Relaxed structures: CuGaO2

In CuGaO2, every Ga atom was replaced by Al or In. Each began in the structure of CuGaO2, and the atoms and the lattice relaxed within its symmetry.

CuInO2 (R3m), relaxed in PBE (VASP):
{"group": "R3m", "cell": {"a": 3.481, "c": 16.365}, "sites": [["Cu", "3a", 0, 0, 0.0155], ["In", "3a", 0, 0, 0.4951], ["O", "3a", 0, 0, 0.3656], ["O", "3a", 0, 0, 0.8739]]}

CuInO2 (R3m), held on the lattice of CuGaO2, relaxed in PBE (VASP):
{"group": "R3m", "cell": {"a": 3.291, "c": 16.057}, "sites": [["Cu", "3a", 0, 0, 0.0141], ["In", "3a", 0, 0, 0.4928], ["O", "3a", 0, 0, 0.3619], ["O", "3a", 0, 0, 0.8812]]}
